Relaxed structures: Sc4Co

In Sc4Co, every Co atom was replaced by Mn, Fe, Ni or Ru. Each began in the structure of Sc4Co, and the atoms and the lattice relaxed within its symmetry.

Sc4Co (I4/m), relaxed in r2SCAN (VASP):
{"group": "I4/m", "cell": {"a": 8.052, "c": 3.234}, "sites": [["Co", "2a", 0, 0, 0], ["Sc", "8h", 0.0765, 0.7433, 0.5]]}

Sc4Fe (I4/m), relaxed in PBEsol (VASP):
{"group": "I4/m", "cell": {"a": 7.99, "c": 3.148}, "sites": [["Fe", "2a", 0, 0, 0], ["Sc", "8h", 0.0757, 0.7443, 0.5]]}

Sc4Ni (I4/m), relaxed in PBEsol (VASP):
{"group": "I4/m", "cell": {"a": 7.9, "c": 3.245}, "sites": [["Ni", "2a", 0, 0, 0], ["Sc", "8h", 0.0769, 0.7377, 0.5]]}

Sc4Ru (I4/m), relaxed in PBEsol (VASP):
{"group": "I4/m", "cell": {"a": 8.005, "c": 3.24}, "sites": [["Ru", "2a", 0, 0, 0], ["Sc", "8h", 0.0796, 0.7382, 0.5]]}

Sc4Ru (I4/m), held on the lattice of Sc4Co, relaxed in r2SCAN (VASP):
{"group": "I4/m", "cell": {"a": 8.052, "c": 3.234}, "sites": [["Ru", "2a", 0, 0, 0], ["Sc", "8h", 0.0789, 0.7381, 0.5]]}

Sc4Ru (I4/m), held on the lattice of Sc4Co, relaxed in PBEsol (VASP):
{"group": "I4/m", "cell": {"a": 7.913, "c": 3.201}, "sites": [["Ru", "2a", 0, 0, 0], ["Sc", "8h", 0.0801, 0.7363, 0.5]]}
